Crystal record: Al5N4Sb (I-4m2)

Al5N4Sb was modelled from Al5N4P (I-4m2; itself made from AlN by substitution) by replacing P by Sb.

Method
We optimised the atoms and lattice with plane-wave r2SCAN in our DFT code, keeping the symmetry. For comparison we relaxed it with the hybrid HSE06 (our DFT code) and PBEsol (our DFT code).

Computing times, on virtual CPUs of a shared AMD EPYC server
Method | k-points | One run
r2SCAN (our DFT code) | 10×10×10 | 90 s on 1 CPU
PBEsol (our DFT code) | 10×10×10 | 56 s on 1 CPU
SCAN (VASP) | 10×10×10 | not given
r2SCAN-L (VASP) | 10×10×10 | not given
HSE06 (our DFT code) | 10×10×10 | 58 s on 12 CPUs
One run is the wall time to compute the 10-atom cell from scratch, at fixed geometry with those k-points, plus any analysis of its bands, orbitals and charges, which differs between methods.

The cell's proportions changed by 28% as it relaxed. A machine-learned potential finds that this structure, once disturbed, distorts and gains at least 58 meV per atom. r2SCAN: This metal's phonons change too much with the k-mesh or smearing to give. HSE06 tends to make a metal's bands too wide and its moments too large, so a GGA is often nearer to measurement. The density of states is a broadened average over interpolated bands, and can be 20% or more from the value at the Fermi level itself.

Structure
The crystal is tetragonal (I-4m2). Its primitive cell in JSON:
{"lattice_angstrom": [[0.0, -3.1001, 0.0], [-3.1001, 0.0, 0.0], [1.55, -1.55, -14.0689]], "species": ["N", "N", "N", "N", "Al", "Al", "Al", "Al", "Al", "Sb"], "fractional": [[0.3841, 0.1159, 0.2318], [0.1159, 0.3841, 0.7682], [0.5387, 0.9613, 0.9226], [0.9613, 0.5387, 0.0774], [0.9225, 0.0775, 0.1549], [0.3452, 0.6548, 0.3095], [0.6548, 0.3452, 0.6905], [0.0775, 0.9225, 0.8451], [0.5, 0.5, 0.0], [0.75, 0.75, 0.5]]}

Properties
Method | Formation energy (eV/atom) | Volume per atom (Å³) | Density of states at E_F (states/eV per atom)
r2SCAN | −1.062 | 13.52 | 0.21
HSE06 | −0.965 | 13.46 | 0.18
PBEsol | −0.965 | 13.47 | 0.24

It has no band gap in r2SCAN. It has none in HSE06 either.

Stability
At 0 K, r2SCAN finds it unstable, with imaginary vibration at the zone centre (down to 67i cm⁻¹).